LuMoO4 (C2/c)

The starting structure is a calculated one from the Alexandria database (agm002301350).

Method
VASP relaxed the cell in r2SCAN, with PBE PAW potentials (O, Mo_sv, Lu), a 520 eV cutoff, Gaussian smearing of 0.1 eV. A copy was also relaxed with PBEsol (VASP) and the machine-learned potential PET-OMat-S.

Computing times, on virtual CPUs of a shared Intel Xeon server
Method | k-points | One run
r2SCAN (VASP) | 7×7×8 | not given
PBEsol (VASP) | 7×7×8 | not given
mTASK (VASP) | 7×7×8 | not given
HSE06 (VASP) | 4×4×5 | not given
PET-OMat-S | n/a | under 1 s on 1 CPU
PBEsol+DMFT (w2dynamics) | 8×8×8 | 24 min on 8 CPUs
One run is the wall time to compute the 12-atom cell from scratch, at fixed geometry with those k-points, plus any analysis of its bands, orbitals and charges, which differs between methods. DMFT's k-points and times are for primitive cells, which can have fewer atoms, and one run covers its bands and all the iterations of its loop.

r2SCAN often misses the gap of magnetic compounds like this one. The density of states is a broadened average over interpolated bands, and can be 20% or more from the value at the Fermi level itself. Bulk LuMoO4 was computed with parallel spins. At its relaxed geometry under PBEsol, one antiparallel start ends within 15 meV per magnetic atom, so the true order is left open.

Structure
data_LuMoO4
_symmetry_space_group_name_H-M 'C2/c'
_symmetry_Int_Tables_number 15
_cell_length_a 6.897
_cell_length_b 10.862
_cell_length_c 5.034
_cell_angle_alpha 90
_cell_angle_beta 131.38
_cell_angle_gamma 90
loop_
_atom_site_label
_atom_site_fract_x
_atom_site_fract_y
_atom_site_fract_z
O1 0.1492 0.2923 0.1419
O2 0.2529 0.0335 0.2889
Mo1 0 0.3984 0.25
Lu1 0 0.1314 0.75

Properties
Property | Method and value
Formation energy (eV/atom) | r2SCAN gives −2.932, PBEsol gives −2.720
Spin moment per atom (μB) | r2SCAN gives 0.17, PBEsol gives 0.16
Volume per atom (Å³) | r2SCAN gives 11.79, PBEsol gives 11.57, PET-OMat-S gives 11.88
Bulk modulus (GPa) | PET-OMat-S gives 158
Density of states within 0.4 eV of E_F (states/eV per atom) | r2SCAN gives 0.18, PBEsol gives 0.32

It has no band gap in r2SCAN, and the states at the Fermi level are mainly Mo d. Dynamical mean-field theory (PBEsol+DMFT in w2dynamics; U = 3.7 eV and J = 0.53 eV on Mo d; a static U of 8 eV on O p; no 4f states) describes the paramagnet at 600 K. Such results depend on U and J, and some true Mott insulators stay metals. The paramagnet is a metal whose quasiparticles are damped, so its mass enhancement is rough. It has a mass enhancement of 3.6 and unscreened d moments of up to 0.9 μB.

Stability
At 0 K, PET-OMat-S finds no imaginary vibration in a supercell of 24 atoms.